Relaxed structures: ZrPd7As2

In ZrPd7As2, one Zr atom in 5 was replaced by Nb, Ta or W. All runs used one cell of 50 atoms, in which the atoms and the lattice relaxed.

Nb substituting for Zr in ZrPd7As2 (I4/mmm), 1 in 5, relaxed in r2SCAN:
{"group": "I4/m", "cell": {"a": 9.043, "c": 20.113}, "sites": [["As", "4e", 0, 0, 0.3256], ["As", "16i", 0.0994, 0.7013, 0.1743], ["Nb", "2a", 0, 0, 0], ["Pd", "2b", 0, 0, 0.5], ["Pd", "4d", 0, 0.5, 0.25], ["Pd", "8g", 0, 0.5, 0.0982], ["Pd", "8h", 0.0993, 0.7029, 0], ["Pd", "16i", 0.0982, 0.1969, 0.0968], ["Pd", "16i", 0.1, 0.2003, 0.2505], ["Pd", "16i", 0.1011, 0.2001, 0.4019], ["Zr", "8h", 0.0992, 0.6999, 0.5]]}

Nb substituting for Zr in ZrPd7As2 (I4/mmm), 1 in 5, relaxed in PBEsol:
{"group": "I4/m", "cell": {"a": 8.901, "c": 20.301}, "sites": [["As", "4e", 0, 0, 0.3265], ["As", "16i", 0.0994, 0.7011, 0.1736], ["Nb", "2a", 0, 0, 0], ["Pd", "2b", 0, 0, 0.5], ["Pd", "4d", 0, 0.5, 0.25], ["Pd", "8g", 0, 0.5, 0.0976], ["Pd", "8h", 0.0995, 0.7031, 0], ["Pd", "16i", 0.0983, 0.1974, 0.0964], ["Pd", "16i", 0.1001, 0.2002, 0.2505], ["Pd", "16i", 0.1011, 0.2001, 0.4024], ["Zr", "8h", 0.0991, 0.6998, 0.5]]}

Ta substituting for Zr in ZrPd7As2 (I4/mmm), 1 in 5, relaxed in r2SCAN:
{"group": "I4/m", "cell": {"a": 9.054, "c": 20.057}, "sites": [["As", "4e", 0, 0, 0.3255], ["As", "16i", 0.0994, 0.7011, 0.1744], ["Pd", "2b", 0, 0, 0.5], ["Pd", "4d", 0, 0.5, 0.25], ["Pd", "8g", 0, 0.5, 0.0981], ["Pd", "8h", 0.0991, 0.7036, 0], ["Pd", "16i", 0.0979, 0.1965, 0.0966], ["Pd", "16i", 0.1002, 0.2002, 0.2503], ["Pd", "16i", 0.1015, 0.2001, 0.4019], ["Ta", "2a", 0, 0, 0], ["Zr", "8h", 0.0987, 0.7, 0.5]]}

Ta substituting for Zr in ZrPd7As2 (I4/mmm), 1 in 5, relaxed in PBEsol:
{"group": "I4/m", "cell": {"a": 8.902, "c": 20.29}, "sites": [["As", "4e", 0, 0, 0.3266], ["As", "16i", 0.0993, 0.7011, 0.1736], ["Pd", "2b", 0, 0, 0.5], ["Pd", "4d", 0, 0.5, 0.25], ["Pd", "8g", 0, 0.5, 0.0975], ["Pd", "8h", 0.0993, 0.7037, 0], ["Pd", "16i", 0.0982, 0.1972, 0.0962], ["Pd", "16i", 0.1001, 0.2001, 0.2505], ["Pd", "16i", 0.1015, 0.2001, 0.4024], ["Ta", "2a", 0, 0, 0], ["Zr", "8h", 0.0986, 0.7, 0.5]]}

W substituting for Zr in ZrPd7As2 (I4/mmm), 1 in 5, relaxed in r2SCAN:
{"group": "I4/m", "cell": {"a": 9.024, "c": 20.156}, "sites": [["As", "4e", 0, 0, 0.326], ["As", "16i", 0.0989, 0.7021, 0.174], ["Pd", "2b", 0, 0, 0.5], ["Pd", "4d", 0, 0.5, 0.25], ["Pd", "8g", 0, 0.5, 0.0981], ["Pd", "8h", 0.0991, 0.7046, 0], ["Pd", "16i", 0.097, 0.1951, 0.0959], ["Pd", "16i", 0.1002, 0.2003, 0.251], ["Pd", "16i", 0.1019, 0.2002, 0.4021], ["W", "2a", 0, 0, 0], ["Zr", "8h", 0.0982, 0.6995, 0.5]]}

W substituting for Zr in ZrPd7As2 (I4/mmm), 1 in 5, relaxed in PBEsol:
{"group": "I4/m", "cell": {"a": 8.897, "c": 20.282}, "sites": [["As", "4e", 0, 0, 0.3267], ["As", "16i", 0.0991, 0.7016, 0.1735], ["Pd", "2b", 0, 0, 0.5], ["Pd", "4d", 0, 0.5, 0.25], ["Pd", "8g", 0, 0.5, 0.0976], ["Pd", "8h", 0.0993, 0.7047, 0], ["Pd", "16i", 0.0972, 0.1958, 0.0957], ["Pd", "16i", 0.1001, 0.2002, 0.2507], ["Pd", "16i", 0.1018, 0.2001, 0.4025], ["W", "2a", 0, 0, 0], ["Zr", "8h", 0.0982, 0.6995, 0.5]]}
